Relaxed structures: LaSb

Films of LaSb with (001) faces were cut to different thicknesses. Each has the bulk's composition, and bare surfaces. The in-plane lattice was held at the bulk's, and all atoms relaxed.

The (001) surface of LaSb (Fm-3m), 6.5 Å film, relaxed in PBE (Quantum ESPRESSO):
4
Lattice="4.6305 0 0 0 4.6305 0 0 0 16.273" pbc="T T F"
Sb 0 0 6.446
La 2.315 2.315 6.619
La 0 0 9.654
Sb 2.315 2.315 9.827

The (001) surface of LaSb (Fm-3m), 6.5 Å film, relaxed in PBEsol (our DFT code):
4
Lattice="4.563 0 0 0 4.563 0 0 0 16.273" pbc="T T F"
Sb 0 0 6.484
La 2.282 2.282 6.623
La 0 0 9.65
Sb 2.282 2.282 9.789

The (001) surface of LaSb (Fm-3m), 6.5 Å film, relaxed in r2SCAN+D4 (our DFT code):
4
Lattice="4.6258 0 0 0 4.6258 0 0 0 16.273" pbc="T T F"
Sb 0 0 6.457
La 2.313 2.313 6.61
La 0 0 9.663
Sb 2.313 2.313 9.816

The (001) surface of LaSb (Fm-3m), 9.8 Å film, relaxed in PBE (Quantum ESPRESSO):
6
Lattice="4.6305 0 0 0 4.6305 0 0 0 19.546" pbc="T T F"
Sb 0 0 6.471
La 2.315 2.315 6.597
La 0 0 9.773
Sb 2.315 2.315 9.773
La 2.315 2.315 12.949
Sb 0 0 13.075

The (001) surface of LaSb (Fm-3m), 9.8 Å film, relaxed in PBEsol (our DFT code):
6
Lattice="4.563 0 0 0 4.563 0 0 0 19.546" pbc="T T F"
Sb 0 0 6.528
La 2.282 2.282 6.633
La 0 0 9.773
Sb 2.282 2.282 9.773
La 2.282 2.282 12.913
Sb 0 0 13.018

The (001) surface of LaSb (Fm-3m), 9.8 Å film, relaxed in r2SCAN+D4 (our DFT code):
6
Lattice="4.6258 0 0 0 4.6258 0 0 0 19.546" pbc="T T F"
Sb 0 0 6.479
La 2.313 2.313 6.592
La 0 0 9.773
Sb 2.313 2.313 9.773
La 2.313 2.313 12.954
Sb 0 0 13.067

The (001) surface of LaSb (Fm-3m), 13.1 Å film, relaxed in PBE (Quantum ESPRESSO):
8
Lattice="4.6305 0 0 0 4.6305 0 0 0 22.819" pbc="T T F"
Sb 0 0 6.455
La 2.315 2.315 6.605
La 0 0 9.754
Sb 2.315 2.315 9.794
Sb 0 0 13.025
La 2.315 2.315 13.065
La 0 0 16.214
Sb 2.315 2.315 16.364

The (001) surface of LaSb (Fm-3m), 13.1 Å film, relaxed in PBEsol (our DFT code):
8
Lattice="4.563 0 0 0 4.563 0 0 0 22.819" pbc="T T F"
Sb 0 0 6.536
La 2.282 2.282 6.663
La 0 0 9.784
Sb 2.282 2.282 9.814
Sb 0 0 13.005
La 2.282 2.282 13.035
La 0 0 16.156
Sb 2.282 2.282 16.282

The (001) surface of LaSb (Fm-3m), 13.1 Å film, relaxed in r2SCAN+D4 (our DFT code):
8
Lattice="4.6258 0 0 0 4.6258 0 0 0 22.819" pbc="T T F"
Sb 0 0 6.471
La 2.313 2.313 6.598
La 0 0 9.758
Sb 2.313 2.313 9.79
Sb 0 0 13.029
La 2.313 2.313 13.061
La 0 0 16.221
Sb 2.313 2.313 16.348

The (001) surface of LaSb (Fm-3m), 16.4 Å film, relaxed in PBE (Quantum ESPRESSO):
10
Lattice="4.6305 0 0 0 4.6305 0 0 0 26.092" pbc="T T F"
Sb 0 0 6.458
La 2.315 2.315 6.602
La 0 0 9.763
Sb 2.315 2.315 9.782
Sb 0 0 13.046
La 2.315 2.315 13.046
La 0 0 16.329
Sb 2.315 2.315 16.31
La 2.315 2.315 19.49
Sb 0 0 19.634

The (001) surface of LaSb (Fm-3m), 16.4 Å film, relaxed in PBEsol (our DFT code):
10
Lattice="4.563 0 0 0 4.563 0 0 0 26.092" pbc="T T F"
Sb 0 0 6.561
La 2.282 2.282 6.684
La 0 0 9.815
Sb 2.282 2.282 9.827
Sb 0 0 13.046
La 2.282 2.282 13.046
La 0 0 16.277
Sb 2.282 2.282 16.265
La 2.282 2.282 19.408
Sb 0 0 19.531

The (001) surface of LaSb (Fm-3m), 16.4 Å film, relaxed in r2SCAN+D4 (our DFT code):
10
Lattice="4.6258 0 0 0 4.6258 0 0 0 26.092" pbc="T T F"
Sb 0 0 6.474
La 2.313 2.313 6.597
La 0 0 9.766
Sb 2.313 2.313 9.784
Sb 0 0 13.046
La 2.313 2.313 13.046
La 0 0 16.326
Sb 2.313 2.313 16.308
La 2.313 2.313 19.495
Sb 0 0 19.618
